Yb2Pd5Pt (I4/mmm)

This crystal was modelled from YbPt3 (Pm-3m) by replacing 83.3% of the Pt by Pd in an ordered pattern.

How was it computed?
r2SCAN: meta-GGA DFT (our DFT code), gave the structure
PBEsol: plane-wave DFT (our DFT code), relaxed for itself
PET-OMat-S: machine-learned potential, relaxed for itself

Computing times, on virtual CPUs of a shared AMD EPYC server
Method | k-points | One run
r2SCAN (our DFT code) | 9×9×9 | 89 s on 2 CPUs
PBEsol (our DFT code) | 9×9×9 | 89 s on 1 CPU
OFR2 (VASP) | 9×9×9 | not given
PET-OMat-S | n/a | under 1 s on 1 CPU
One run is the wall time to compute the 8-atom cell from scratch, at fixed geometry with those k-points, plus any analysis of its bands, orbitals and charges, which differs between methods.

The density of states is a broadened average over interpolated bands, and can be 20% or more from the value at the Fermi level itself.

What does the calculation predict?
Formation energy (eV/atom): r2SCAN gives −0.726, PBEsol gives −0.656, PET-OMat-S gives −0.947
Volume per atom (Å³): r2SCAN gives 16.93, PBEsol gives 16.47, PET-OMat-S gives 17.07
Bulk modulus (GPa): r2SCAN gives 137, PBEsol gives 148, PET-OMat-S gives 139
Density of states within 0.4 eV of E_F (states/eV per atom): r2SCAN gives 4.42, PBEsol gives 4.55

It has no band gap in r2SCAN, and the states at the Fermi level are mainly Yb f. OFR2 in the program VASP disagrees on the density of states within 0.4 eV of E_F, giving 0.78 states/eV per atom. LDA in the program VASP disagrees on the density of states within 0.4 eV of E_F, giving 0.79 states/eV per atom.

What is known of its stability?
At 0 K, PBEsol finds no imaginary vibration at the zone centre. Its r2SCAN energy of mixing from YbPt3 and YbPd3 in the Pm-3m structure is −7 meV/atom.

Where are the atoms?
The crystal is tetragonal (I4/mmm). Its primitive cell in extended XYZ format, in Å:
8
Lattice="4.0944 0 4.0386 0 4.0944 4.0386 0 -4.0944 4.0386" pbc="T T T"
Yb 0 0 0
Yb 0 0 4.039
Pd 0 2.047 2.019
Pd 0 -2.047 2.019
Pd 2.047 0 2.019
Pd 2.047 0 6.058
Pd 2.047 -2.047 4.039
Pt 2.047 2.047 4.039